Computed properties of Li2TlBiCl6 (Fm-3m)

Li2TlBiCl6 was derived from Cs2TlBiCl6 (Fm-3m) by replacing Cs by Li.

Method
The geometry is from PBEsol (VASP, 520 eV cutoff) under symmetry constraints. Single-point runs followed with the hybrid HSE06@PBE (GPAW) and SCAN (VASP). Values from the machine-learned potential PET-OMAD-S follow a separate relaxation.

Computing times, on virtual CPUs of a shared server
Method | k-points | One run
PBEsol (VASP) | 4×4×4 | not given
SCAN (VASP) | 4×4×4 | not given
HSE06@PBE (GPAW) | 2×2×2 | 86 s on 2 CPUs
PET-OMAD-S | n/a | under 1 s on 1 CPU
One run is the wall time to compute the 10-atom cell from scratch, at fixed geometry with those k-points, plus any analysis of its bands, orbitals and charges, which differs between methods.

A machine-learned potential finds that this structure, once disturbed, distorts and gains at least 362 meV per atom. Spin-orbit coupling is left out of the properties listed below, though the crystal holds Bi and Tl.

Structure
The crystal is cubic, Fm-3m (No. 225), with a = 11.192 Å. Its sites are Cl 24e (0, 0, 0.2392); Li 8c (1/4, 1/4, 1/4); Tl 4b (0, 0, 1/2); Bi 4a (0, 0, 0). Tl has 6 Cl at 2.92 Å; Bi has 6 Cl at 2.68 Å.

Properties
Property | Method and value
Band gap (eV) | PBEsol gives 1.41, HSE06@PBE gives 1.86, SCAN gives 1.93
Formation energy (eV/atom) | PBEsol gives −0.999, PET-OMAD-S gives −1.002
Volume per atom (Å³) | PBEsol gives 35.05, PET-OMAD-S gives 35.13
Harmonic-mean electron mass (m_e) | PBEsol gives 1.063
Harmonic-mean hole mass (m_e) | PBEsol gives 0.16
Highest TO phonon at Γ (cm⁻¹) | PBEsol gives 273, PET-OMAD-S gives 273

In PBEsol the gap is direct; the valence edge is mainly Cl p and Tl s.

Stability
At 0 K, PBEsol finds it unstable, with imaginary vibration at the zone centre (down to 167i cm⁻¹).